Relaxed structures: WMoSn

In WMoSn, one Mo atom in 10 was replaced by Mn or Nb. All runs used one cell of 30 atoms, in which the atoms and the lattice relaxed.

WMoSn (I4/mmm), relaxed in r2SCAN+SOC:
{"group": "I4/mmm", "cell": {"a": 3.195, "c": 21.969}, "sites": [["Mo", "4e", 0, 0, 0.3529], ["Sn", "4e", 0, 0, 0.065], ["W", "4e", 0, 0, 0.2127]]}

WMoSn (I4/mmm), relaxed in HSE06:
{"group": "I4/mmm", "cell": {"a": 3.185, "c": 21.842}, "sites": [["Mo", "4e", 0, 0, 0.353], ["Sn", "4e", 0, 0, 0.065], ["W", "4e", 0, 0, 0.2122]]}

Mn substituting for Mo in WMoSn (I4/mmm), 1 in 10, relaxed in r2SCAN:
{"group": "I4", "cell": {"a": 7.117, "c": 21.926}, "sites": [["Mn", "2a", 0, 0, 0.052], ["Mo", "2a", 0, 0, 0.7531], ["Mo", "8c", 0.1002, 0.3004, 0.2527], ["Mo", "8c", 0.1014, 0.3009, 0.5462], ["Sn", "2a", 0, 0, 0.3352], ["Sn", "2a", 0, 0, 0.4648], ["Sn", "8c", 0.0974, 0.2932, 0.9663], ["Sn", "8c", 0.0999, 0.2999, 0.8354], ["W", "2a", 0, 0, 0.1866], ["W", "2a", 0, 0, 0.6121], ["W", "8c", 0.099, 0.297, 0.1118], ["W", "8c", 0.1001, 0.3001, 0.6867]]}

Mn substituting for Mo in WMoSn (I4/mmm), 1 in 10, relaxed in PBEsol:
{"group": "I4", "cell": {"a": 7.07, "c": 21.849}, "sites": [["Mn", "2a", 0, 0, 0.052], ["Mo", "2a", 0, 0, 0.7531], ["Mo", "8c", 0.1002, 0.3003, 0.2527], ["Mo", "8c", 0.1014, 0.3007, 0.5462], ["Sn", "2a", 0, 0, 0.3353], ["Sn", "2a", 0, 0, 0.4646], ["Sn", "8c", 0.0973, 0.2934, 0.9662], ["Sn", "8c", 0.0999, 0.3, 0.8356], ["W", "2a", 0, 0, 0.1865], ["W", "2a", 0, 0, 0.6123], ["W", "8c", 0.099, 0.2971, 0.1118], ["W", "8c", 0.1002, 0.3001, 0.6865]]}

Mn substituting for Mo in WMoSn (I4/mmm), 1 in 10, relaxed in r2SCAN+SOC:
{"group": "I4", "cell": {"a": 7.115, "c": 21.924}, "sites": [["Mn", "2a", 0, 0, 0.0518], ["Mo", "2a", 0, 0, 0.7531], ["Mo", "8c", 0.1002, 0.3003, 0.2528], ["Mo", "8c", 0.1014, 0.3009, 0.5461], ["Sn", "2a", 0, 0, 0.3352], ["Sn", "2a", 0, 0, 0.4649], ["Sn", "8c", 0.0974, 0.2932, 0.9663], ["Sn", "8c", 0.0999, 0.2999, 0.8354], ["W", "2a", 0, 0, 0.1866], ["W", "2a", 0, 0, 0.6122], ["W", "8c", 0.099, 0.297, 0.1118], ["W", "8c", 0.1001, 0.3001, 0.6866]]}

Mn substituting for Mo in WMoSn (I4/mmm), 1 in 10, relaxed in HSE06:
{"group": "I4", "cell": {"a": 7.09, "c": 21.813}, "sites": [["Mn", "2a", 0, 0, 0.0512], ["Mo", "2a", 0, 0, 0.7532], ["Mo", "8c", 0.1002, 0.3005, 0.2528], ["Mo", "8c", 0.101, 0.3011, 0.5461], ["Sn", "2a", 0, 0, 0.3352], ["Sn", "2a", 0, 0, 0.4647], ["Sn", "8c", 0.0978, 0.2937, 0.9661], ["Sn", "8c", 0.1, 0.2998, 0.8356], ["W", "2a", 0, 0, 0.187], ["W", "2a", 0, 0, 0.6117], ["W", "8c", 0.0989, 0.2966, 0.1114], ["W", "8c", 0.1, 0.3001, 0.6872]]}

Nb substituting for Mo in WMoSn (I4/mmm), 1 in 10, relaxed in r2SCAN:
{"group": "I4", "cell": {"a": 7.162, "c": 21.997}, "sites": [["Mo", "2a", 0, 0, 0.7527], ["Mo", "8c", 0.0998, 0.3001, 0.253], ["Mo", "8c", 0.1003, 0.2996, 0.5477], ["Nb", "2a", 0, 0, 0.0449], ["Sn", "2a", 0, 0, 0.3347], ["Sn", "2a", 0, 0, 0.4652], ["Sn", "8c", 0.1004, 0.3002, 0.8346], ["Sn", "8c", 0.1015, 0.3049, 0.9644], ["W", "2a", 0, 0, 0.1875], ["W", "2a", 0, 0, 0.613], ["W", "8c", 0.0993, 0.3001, 0.6876], ["W", "8c", 0.1009, 0.3015, 0.1132]]}

Nb substituting for Mo in WMoSn (I4/mmm), 1 in 10, relaxed in PBEsol:
{"group": "I4", "cell": {"a": 7.113, "c": 21.936}, "sites": [["Mo", "2a", 0, 0, 0.9526], ["Mo", "8c", 0.0997, 0.3001, 0.4529], ["Mo", "8c", 0.1001, 0.2995, 0.7478], ["Nb", "2a", 0, 0, 0.2452], ["Sn", "2a", 0, 0, 0.5349], ["Sn", "2a", 0, 0, 0.665], ["Sn", "8c", 0.1004, 0.3001, 0.0347], ["Sn", "8c", 0.1014, 0.3044, 0.1643], ["W", "2a", 0, 0, 0.3873], ["W", "2a", 0, 0, 0.8132], ["W", "8c", 0.0993, 0.3002, 0.8874], ["W", "8c", 0.1008, 0.3013, 0.3134]]}

Nb substituting for Mo in WMoSn (I4/mmm), 1 in 10, relaxed in r2SCAN+SOC:
{"group": "I4", "cell": {"a": 7.165, "c": 21.975}, "sites": [["Mo", "2a", 0, 0, 0.7527], ["Mo", "8c", 0.0998, 0.3, 0.2531], ["Mo", "8c", 0.1003, 0.2995, 0.5476], ["Nb", "2a", 0, 0, 0.0448], ["Sn", "2a", 0, 0, 0.3347], ["Sn", "2a", 0, 0, 0.4652], ["Sn", "8c", 0.1004, 0.3002, 0.8346], ["Sn", "8c", 0.1015, 0.3051, 0.9645], ["W", "2a", 0, 0, 0.1874], ["W", "2a", 0, 0, 0.613], ["W", "8c", 0.0994, 0.3001, 0.6876], ["W", "8c", 0.1009, 0.3015, 0.1133]]}

Nb substituting for Mo in WMoSn (I4/mmm), 1 in 10, relaxed in HSE06:
{"group": "I4", "cell": {"a": 7.14, "c": 21.876}, "sites": [["Mo", "2a", 0, 0, 0.9527], ["Mo", "8c", 0.0998, 0.3001, 0.453], ["Mo", "8c", 0.1004, 0.2996, 0.7476], ["Nb", "2a", 0, 0, 0.245], ["Sn", "2a", 0, 0, 0.5348], ["Sn", "2a", 0, 0, 0.6652], ["Sn", "8c", 0.1005, 0.3002, 0.0347], ["Sn", "8c", 0.1016, 0.3048, 0.1644], ["W", "2a", 0, 0, 0.388], ["W", "2a", 0, 0, 0.8124], ["W", "8c", 0.0993, 0.3001, 0.8881], ["W", "8c", 0.1008, 0.3017, 0.3127]]}
